Relaxed structures: Cs2SiCl2F4

Biaxial strain was applied to Cs2SiCl2F4 in the (110) plane. Positive strain is tensile. Indices refer to the conventional cell of the ordered crystal (I4/mmm). The atoms and the rest of the lattice relaxed, so that the only stress is the imposed one.

Cs2SiCl2F4 (I4/mmm), relaxed in vdW-DF-C09 (SIESTA):
{"group": "I4/mmm", "cell": {"a": 6.776, "c": 7.967}, "sites": [["Cl", "4e", 0, 0, 0.2842], ["Cs", "4d", 0, 0.5, 0.25], ["F", "8h", 0.1803, 0.1803, 0], ["Si", "2a", 0, 0, 0]]}

Cs2SiCl2F4 (I4/mmm), -1% biaxial strain in the (110) plane, relaxed in r2SCAN (VASP):
{"group": "Fmmm", "cell": {"a": 8.302, "b": 9.722, "c": 9.895}, "sites": [["Cl", "8g", 0.2274, 0, 0.5], ["Cs", "8f", 0.25, 0.25, 0.25], ["F", "8h", 0, 0.1732, 0], ["F", "8i", 0, 0, 0.1705], ["Si", "4a", 0, 0, 0]]}

Cs2SiCl2F4 (I4/mmm), -1% biaxial strain in the (110) plane, relaxed in PBEsol (VASP):
{"group": "Fmmm", "cell": {"a": 8.476, "b": 9.609, "c": 9.779}, "sites": [["Cl", "8g", 0.234, 0, 0.5], ["Cs", "8f", 0.25, 0.25, 0.25], ["F", "8h", 0, 0.1763, 0], ["F", "8i", 0, 0, 0.1736], ["Si", "4a", 0, 0, 0]]}

Cs2SiCl2F4 (I4/mmm), -1% biaxial strain in the (110) plane, relaxed in vdW-DF-C09 (SIESTA):
{"group": "Fmmm", "cell": {"a": 7.885, "b": 9.487, "c": 9.657}, "sites": [["Cl", "8g", 0.2134, 0, 0.5], ["Cs", "8f", 0.25, 0.25, 0.25], ["F", "8h", 0, 0.1818, 0], ["F", "8i", 0, 0, 0.1792], ["Si", "4a", 0, 0, 0]]}

Cs2SiCl2F4 (I4/mmm), -0.5% biaxial strain in the (110) plane, relaxed in r2SCAN (VASP):
{"group": "Fmmm", "cell": {"a": 8.344, "b": 9.771, "c": 9.858}, "sites": [["Cl", "8g", 0.2286, 0, 0.5], ["Cs", "8f", 0.25, 0.25, 0.25], ["F", "8h", 0, 0.1724, 0], ["F", "8i", 0, 0, 0.171], ["Si", "4a", 0, 0, 0]]}

Cs2SiCl2F4 (I4/mmm), -0.5% biaxial strain in the (110) plane, relaxed in PBEsol (VASP):
{"group": "Fmmm", "cell": {"a": 8.519, "b": 9.657, "c": 9.742}, "sites": [["Cl", "8g", 0.2353, 0, 0.5], ["Cs", "8f", 0.25, 0.25, 0.25], ["F", "8h", 0, 0.1755, 0], ["F", "8i", 0, 0, 0.1742], ["Si", "4a", 0, 0, 0]]}

Cs2SiCl2F4 (I4/mmm), -0.5% biaxial strain in the (110) plane, relaxed in vdW-DF-C09 (SIESTA):
{"group": "Fmmm", "cell": {"a": 7.925, "b": 9.535, "c": 9.62}, "sites": [["Cl", "8g", 0.2145, 0, 0.5], ["Cs", "8f", 0.25, 0.25, 0.25], ["F", "8h", 0, 0.181, 0], ["F", "8i", 0, 0, 0.1797], ["Si", "4a", 0, 0, 0]]}

Cs2SiCl2F4 (I4/mmm), +0.5% biaxial strain in the (110) plane, relaxed in r2SCAN (VASP):
{"group": "Fmmm", "cell": {"a": 8.428, "b": 9.783, "c": 9.869}, "sites": [["Cl", "8g", 0.231, 0, 0.5], ["Cs", "8f", 0.25, 0.25, 0.25], ["F", "8h", 0, 0.1721, 0], ["F", "8i", 0, 0, 0.1708], ["Si", "4a", 0, 0, 0]]}

Cs2SiCl2F4 (I4/mmm), +0.5% biaxial strain in the (110) plane, relaxed in PBEsol (VASP):
{"group": "Fmmm", "cell": {"a": 8.605, "b": 9.668, "c": 9.754}, "sites": [["Cl", "8g", 0.2377, 0, 0.5], ["Cs", "8f", 0.25, 0.25, 0.25], ["F", "8h", 0, 0.1753, 0], ["F", "8i", 0, 0, 0.1739], ["Si", "4a", 0, 0, 0]]}

Cs2SiCl2F4 (I4/mmm), +0.5% biaxial strain in the (110) plane, relaxed in vdW-DF-C09 (SIESTA):
{"group": "Fmmm", "cell": {"a": 8.004, "b": 9.549, "c": 9.631}, "sites": [["Cl", "8g", 0.2168, 0, 0.5], ["Cs", "8f", 0.25, 0.25, 0.25], ["F", "8h", 0, 0.1807, 0], ["F", "8i", 0, 0, 0.1794], ["Si", "4a", 0, 0, 0]]}

Cs2SiCl2F4 (I4/mmm), +1% biaxial strain in the (110) plane, relaxed in r2SCAN (VASP):
{"group": "Fmmm", "cell": {"a": 8.47, "b": 9.745, "c": 9.918}, "sites": [["Cl", "8g", 0.2322, 0, 0.5], ["Cs", "8f", 0.25, 0.25, 0.25], ["F", "8h", 0, 0.1727, 0], ["F", "8i", 0, 0, 0.17], ["Si", "4a", 0, 0, 0]]}

Cs2SiCl2F4 (I4/mmm), +1% biaxial strain in the (110) plane, relaxed in PBEsol (VASP):
{"group": "Fmmm", "cell": {"a": 8.647, "b": 9.631, "c": 9.803}, "sites": [["Cl", "8g", 0.2389, 0, 0.5], ["Cs", "8f", 0.25, 0.25, 0.25], ["F", "8h", 0, 0.1758, 0], ["F", "8i", 0, 0, 0.1731], ["Si", "4a", 0, 0, 0]]}

Cs2SiCl2F4 (I4/mmm), +1% biaxial strain in the (110) plane, relaxed in vdW-DF-C09 (SIESTA):
{"group": "Fmmm", "cell": {"a": 8.044, "b": 9.514, "c": 9.679}, "sites": [["Cl", "8g", 0.2179, 0, 0.5], ["Cs", "8f", 0.25, 0.25, 0.25], ["F", "8h", 0, 0.1812, 0], ["F", "8i", 0, 0, 0.1787], ["Si", "4a", 0, 0, 0]]}

Cs2SiCl2F4 (I4/mmm), +1% biaxial strain in the (110) plane, other dimensions held, relaxed in r2SCAN (VASP):
{"group": "Fmmm", "cell": {"a": 8.47, "b": 9.82, "c": 9.918}, "sites": [["Cl", "8g", 0.2322, 0, 0.5], ["Cs", "8f", 0.25, 0.25, 0.25], ["F", "8h", 0, 0.1715, 0], ["F", "8i", 0, 0, 0.17], ["Si", "4a", 0, 0, 0]]}

Cs2SiCl2F4 (I4/mmm), +1% biaxial strain in the (110) plane, other dimensions held, relaxed in PBEsol (VASP):
{"group": "Fmmm", "cell": {"a": 8.647, "b": 9.706, "c": 9.803}, "sites": [["Cl", "8g", 0.2389, 0, 0.5], ["Cs", "8f", 0.25, 0.25, 0.25], ["F", "8h", 0, 0.1746, 0], ["F", "8i", 0, 0, 0.1731], ["Si", "4a", 0, 0, 0]]}

Cs2SiCl2F4 (I4/mmm), +1% biaxial strain in the (110) plane, other dimensions held, relaxed in vdW-DF-C09 (SIESTA):
{"group": "Fmmm", "cell": {"a": 8.044, "b": 9.583, "c": 9.679}, "sites": [["Cl", "8g", 0.2179, 0, 0.5], ["Cs", "8f", 0.25, 0.25, 0.25], ["F", "8h", 0, 0.1801, 0], ["F", "8i", 0, 0, 0.1786], ["Si", "4a", 0, 0, 0]]}
